Computed properties of Sc3Cd2In (P4/mmm)

This crystal was derived from Sc3Zn2In (P4/mmm) by replacing Zn by Cd.

Structure relaxed by PBEsol in the program VASP. Also run on that structure: the hybrid HSE06 (VASP). Relaxed separately: the machine-learned potential PET-OMat-S and r2SCAN (VASP).

Computing times, on virtual CPUs of a shared Intel Xeon server
Method | k-points | One run
PBEsol (VASP) | 12×12×4 | 2.9 min on 1 CPU
r2SCAN (VASP) | 12×12×4 | 2.8 min on 6 CPUs
HSE06 (VASP) | 10×10×4 | 35 min on 16 CPUs
HSE03 (VASP) | 10×10×4 | 34 min on 16 CPUs
PET-OMat-S | n/a | under 1 s on 1 CPU
One run is the wall time to compute the 6-atom cell from scratch, at fixed geometry with those k-points, plus any analysis of its bands, orbitals and charges, which differs between methods. HSE06 (VASP) takes its exact exchange from every second k-point along each axis. HSE03 (VASP) takes its exact exchange from every second k-point along each axis.

HSE06 tends to make a metal's bands too wide and its moments too large, so a GGA is often nearer to measurement. The density of states is a broadened average over interpolated bands, and can be 20% or more from the value at the Fermi level itself.

The crystal is tetragonal (P4/mmm). Its primitive cell in extended XYZ format, in Å:
6
Lattice="3.4844 0 0 0 3.4844 0 0 0 10.5407" pbc="T T T"
Sc 0 0 0
Sc 0 0 3.477
Sc 0 0 7.064
Cd 1.742 1.742 1.72
Cd 1.742 1.742 8.821
In 1.742 1.742 5.27

Property | PBEsol | HSE06 | PET-OMat-S | r2SCAN
Formation energy (eV/atom) | −0.389 | n/a | −0.352 | −0.414
Volume per atom (Å³) | 21.33 | n/a | 22.40 | 22.05
Bulk modulus (GPa) | 76 | n/a | 66 | 74
Density of states at E_F (states/eV per atom) | 1.00 | 0.51 | n/a | 0.85
Shear modulus (GPa) | 32 | n/a | 30 | 32
Highest phonon at Γ (cm⁻¹) | 201 | n/a | 194 | 202

It has no band gap in PBEsol, and the states at the Fermi level are mainly Sc d. It has none in HSE06 or HSE03 either.

At 0 K, PBEsol finds no imaginary vibration at the zone centre.